Crystal record: GaAlBAs2P (P1)

GaAlBAs2P was modelled from InAlBP3 (Imm2; itself made from InGaAlSb3 by substitution) by replacing In by Ga, then replacing 66.7% of the P by As in an ordered pattern, then rearranging the Al and Ga atoms into a pattern of space group P1.

VASP relaxed the cell in HSE06, with PBE PAW potentials (B, Al, P, Ga_d, As), a 520 eV cutoff, Gaussian smearing of 0.02 eV, 25% exact exchange screened at 0.2 1/Å, and energies, forces and stresses corrected to twice the k-points along each axis by r2SCAN's change. A copy was also relaxed with r2SCAN (VASP).

Computing times, on virtual CPUs of a shared AMD EPYC server
Method | k-points | One run
HSE06 (VASP) | 2×2×2 | 13 min on 16 CPUs
r2SCAN (VASP) | 3×3×3 | 3.9 min on 8 CPUs
LAK (VASP) | 3×3×3 | 7.6 min on 4 CPUs
B3PW91 (VASP) | 2×2×2 | 6.3 min on 16 CPUs
One run is the wall time to compute the 24-atom cell from scratch, at fixed geometry with those k-points, plus any analysis of its bands, orbitals and charges, which differs between methods. Semilocal runs correct the energies, forces and stresses of HSE06 (VASP) for a coarse k-mesh, and a single run's time leaves them out.

The formation energy's elemental references include orthorhombic P. The HSE06 k-mesh is coarse, which can put its gap about 0.05 eV off.

Property | Method and value
Band gap (eV) | HSE06 gives 1.30, r2SCAN gives 0.86
Formation energy (eV/atom) | HSE06 gives −0.257, r2SCAN gives −0.256
Volume per atom (Å³) | HSE06 gives 18.69, r2SCAN gives 18.77

In HSE06 the gap is direct in this ordered cell; the valence edge is mainly As p and P p. The hybrid B3PW91 in the program VASP disagrees on the band gap, giving 1.76 eV. PBEsol in the program VASP disagrees on the band gap, giving 0.46 eV.

At 0 K, the machine-learned potential PET-OMat-S+D3(BJ) finds no imaginary vibration at the zone centre.

The crystal is triclinic (P1). Its primitive cell in extended XYZ format, in Å:
24
Lattice="7.3986 0.0234 -0.0007 -0.0147 7.4147 -0.0007 -1.8467 -1.8603 8.1752" pbc="T T T"
B 1.78 5.508 8.159
B 5.486 1.811 8.158
B -1.788 -1.8 8.16
B 1.904 1.916 8.156
Al 5.472 5.602 2.572
Al 1.905 5.54 2.564
Al 5.609 1.844 2.579
Al 0.027 -0.064 5.576
Ga 1.783 1.895 2.559
Ga -0.032 3.769 5.598
Ga 3.663 0.076 5.588
Ga 3.718 3.653 5.592
As 1.843 3.721 4.111
As 5.546 0.014 4.111
As 1.844 0.006 4.034
As 5.543 3.725 4.051
As 3.686 5.574 7.04
As -0.003 1.845 7.041
As -0.014 5.56 1.105
As 3.704 1.867 1.105
P -0.009 5.568 7.09
P 3.696 1.862 7.087
P -0.011 1.853 1.056
P 3.691 5.571 1.05